La3GdIn4 (P4/mmm)

This crystal was modelled from La3YIn4 (P4/mmm) by replacing Y by Gd.

The geometry is from PBEsol (VASP, 500 eV cutoff) under symmetry constraints. Values from the machine-learned potential PET-OMat-S follow a separate relaxation.

Computing times, on virtual CPUs of a shared AMD EPYC server
Method | k-points | One run
PBEsol (VASP) | 10×10×2 | 47 min on 16 CPUs
PET-OMat-S | n/a | under 1 s on 1 CPU
One run is the wall time to compute the 8-atom cell from scratch, at fixed geometry with those k-points, plus any analysis of its bands, orbitals and charges, which differs between methods.

PBEsol: Without U the 4f levels lie too near the Fermi level. The density of states is a broadened average over interpolated bands, and can be 20% or more from the value at the Fermi level itself. The spins were started parallel, and another order may lie lower.

The crystal is tetragonal (P4/mmm). Its primitive cell in extended XYZ format, in Å:
8
Lattice="3.8328 0 0 0 0 -3.8328 0 15.5858 0" pbc="T T T"
Gd 0 7.793 0
In 1.916 2.002 -1.916
In 1.916 13.584 -1.916
In 1.916 6.026 -1.916
In 1.916 9.56 -1.916
La 0 0 0
La 0 4 0
La 0 11.586 0

Property | PBEsol | PET-OMat-S
Formation energy (eV/atom) | −0.535 | −0.518
Spin moment per atom (μB) | 0.89 | n/a
Volume per atom (Å³) | 28.62 | 30.16
Bulk modulus (GPa) | n/a | 48
Density of states at E_F (states/eV per atom) | 0.62 | n/a

It has no band gap in PBEsol.

At 0 K, PET-OMat-S finds no imaginary vibration in a supercell of 32 atoms.